Relaxed structures: SiHBr3

Hydrostatic pressure was applied to SiHBr3. The atoms and the lattice relaxed at each pressure.

SiHBr3 (P63), relaxed in HSE06+D3 (VASP):
{"group": "P6_3", "cell": {"a": 7.214, "c": 7.329}, "sites": [["Br", "6c", 0.0775, 0.7224, 0.4831], ["H", "2b", "1/3", "2/3", 0.7809], ["Si", "2b", "1/3", "2/3", 0.5808]]}

SiHBr3 (P63), relaxed in rVV10 (Quantum ESPRESSO):
{"group": "P6_3", "cell": {"a": 7.004, "c": 6.679}, "sites": [["Br", "6c", 0.0694, 0.7319, 0.474], ["H", "2b", "1/3", "2/3", 0.8049], ["Si", "2b", "1/3", "2/3", 0.584]]}

SiHBr3 (P63), relaxed in r2SCAN+D3(BJ) (our DFT code):
{"group": "P6_3", "cell": {"a": 7.113, "c": 6.798}, "sites": [["Br", "6c", 0.0784, 0.7311, 0.4767], ["H", "2b", "1/3", "2/3", 0.7981], ["Si", "2b", "1/3", "2/3", 0.5827]]}

SiHBr3 (P63), relaxed in LDA (GPAW):
{"group": "P6_3", "cell": {"a": 6.82, "c": 6.476}, "sites": [["Br", "6c", 0.0678, 0.7339, 0.4712], ["H", "2b", "1/3", "2/3", 0.8131], ["Si", "2b", "1/3", "2/3", 0.5844]]}

SiHBr3 (P63), relaxed in vdW-DF2 (VASP):
{"group": "P6_3", "cell": {"a": 7.18, "c": 7.045}, "sites": [["Br", "6c", 0.0727, 0.73, 0.4791], ["H", "2b", "1/3", "2/3", 0.7906], ["Si", "2b", "1/3", "2/3", 0.583]]}

SiHBr3 (P63), relaxed in vdW-DF-cx (SIESTA) (doubtful: it relaxed to a cell whose proportions differ from the given one's by over 8%):
{"group": "P6_3", "cell": {"a": 7.249, "c": 6.541}, "sites": [["Br", "6c", 0.0781, 0.7296, 0.4705], ["H", "2b", "1/3", "2/3", 0.8147], ["Si", "2b", "1/3", "2/3", 0.5849]]}

SiHBr3 (P63), at 2 GPa, relaxed in HSE06+D3 (VASP):
{"group": "P6_3", "cell": {"a": 6.864, "c": 6.349}, "sites": [["Br", "6c", 0.0704, 0.7316, 0.4705], ["H", "2b", "1/3", "2/3", 0.8146], ["Si", "2b", "1/3", "2/3", 0.5848]]}

SiHBr3 (P63), at 2 GPa, relaxed in rVV10 (Quantum ESPRESSO):
{"group": "P6_3", "cell": {"a": 6.806, "c": 6.213}, "sites": [["Br", "6c", 0.0619, 0.7315, 0.4673], ["H", "2b", "1/3", "2/3", 0.8227], ["Si", "2b", "1/3", "2/3", 0.5863]]}

SiHBr3 (P63), at 2 GPa, relaxed in r2SCAN+D3(BJ) (our DFT code):
{"group": "P6_3", "cell": {"a": 6.836, "c": 6.205}, "sites": [["Br", "6c", 0.0682, 0.7314, 0.4684], ["H", "2b", "1/3", "2/3", 0.8203], ["Si", "2b", "1/3", "2/3", 0.5855]]}

SiHBr3 (P63), at 2 GPa, relaxed in vdW-DF2 (VASP):
{"group": "P6_3", "cell": {"a": 6.922, "c": 6.482}, "sites": [["Br", "6c", 0.0623, 0.7289, 0.4722], ["H", "2b", "1/3", "2/3", 0.8095], ["Si", "2b", "1/3", "2/3", 0.5849]]}

SiHBr3 (P63), at 2 GPa, relaxed in vdW-DF-cx (SIESTA):
{"group": "P6_3", "cell": {"a": 6.903, "c": 6.02}, "sites": [["Br", "6c", 0.0656, 0.73, 0.4617], ["H", "2b", "1/3", "2/3", 0.8373], ["Si", "2b", "1/3", "2/3", 0.5887]]}

SiHBr3 (P63), at 4 GPa, relaxed in HSE06+D3 (VASP):
{"group": "P6_3", "cell": {"a": 6.734, "c": 5.969}, "sites": [["Br", "6c", 0.0672, 0.7329, 0.4639], ["H", "2b", "1/3", "2/3", 0.8315], ["Si", "2b", "1/3", "2/3", 0.5877]]}

SiHBr3 (P63), at 4 GPa, relaxed in rVV10 (Quantum ESPRESSO):
{"group": "P6_3", "cell": {"a": 6.7, "c": 5.959}, "sites": [["Br", "6c", 0.0583, 0.7312, 0.463], ["H", "2b", "1/3", "2/3", 0.8338], ["Si", "2b", "1/3", "2/3", 0.5881]]}

SiHBr3 (P63), at 4 GPa, relaxed in r2SCAN+D3(BJ) (our DFT code):
{"group": "P6_3", "cell": {"a": 6.71, "c": 5.926}, "sites": [["Br", "6c", 0.064, 0.7314, 0.4636], ["H", "2b", "1/3", "2/3", 0.8326], ["Si", "2b", "1/3", "2/3", 0.5875]]}

SiHBr3 (P63), at 4 GPa, relaxed in vdW-DF2 (VASP):
{"group": "P6_3", "cell": {"a": 6.791, "c": 6.202}, "sites": [["Br", "6c", 0.0577, 0.7287, 0.4683], ["H", "2b", "1/3", "2/3", 0.8199], ["Si", "2b", "1/3", "2/3", 0.5861]]}

SiHBr3 (P63), at 4 GPa, relaxed in vdW-DF-cx (SIESTA):
{"group": "P6_3", "cell": {"a": 6.761, "c": 5.764}, "sites": [["Br", "6c", 0.0608, 0.7296, 0.4562], ["H", "2b", "1/3", "2/3", 0.8506], ["Si", "2b", "1/3", "2/3", 0.5918]]}

SiHBr3 (P63), at 8 GPa, relaxed in HSE06+D3 (VASP):
{"group": "P6_3", "cell": {"a": 6.621, "c": 5.471}, "sites": [["Br", "6c", 0.0679, 0.7353, 0.4518], ["H", "2b", "1/3", "2/3", 0.8603], ["Si", "2b", "1/3", "2/3", 0.5952]]}

SiHBr3 (P63), at 8 GPa, relaxed in rVV10 (Quantum ESPRESSO):
{"group": "P6_3", "cell": {"a": 6.58, "c": 5.608}, "sites": [["Br", "6c", 0.057, 0.7323, 0.4552], ["H", "2b", "1/3", "2/3", 0.8527], ["Si", "2b", "1/3", "2/3", 0.5928]]}

SiHBr3 (P63), at 8 GPa, relaxed in r2SCAN+D3(BJ) (our DFT code):
{"group": "P6_3", "cell": {"a": 6.58, "c": 5.547}, "sites": [["Br", "6c", 0.0624, 0.7329, 0.455], ["H", "2b", "1/3", "2/3", 0.8535], ["Si", "2b", "1/3", "2/3", 0.5926]]}

SiHBr3 (P63), at 8 GPa, relaxed in LDA (GPAW):
{"group": "P6_3", "cell": {"a": 6.494, "c": 5.339}, "sites": [["Br", "6c", 0.0618, 0.7352, 0.4459], ["H", "2b", "1/3", "2/3", 0.874], ["Si", "2b", "1/3", "2/3", 0.5992]]}

SiHBr3 (P63), at 8 GPa, relaxed in vdW-DF2 (VASP):
{"group": "P6_3", "cell": {"a": 6.637, "c": 5.842}, "sites": [["Br", "6c", 0.0537, 0.729, 0.4622], ["H", "2b", "1/3", "2/3", 0.8356], ["Si", "2b", "1/3", "2/3", 0.5887]]}

SiHBr3 (P63), at 8 GPa, relaxed in vdW-DF-cx (SIESTA):
{"group": "P6_3", "cell": {"a": 6.687, "c": 5.275}, "sites": [["Br", "6c", 0.0663, 0.7333, 0.4401], ["H", "2b", "1/3", "2/3", 0.8865], ["Si", "2b", "1/3", "2/3", 0.6042]]}
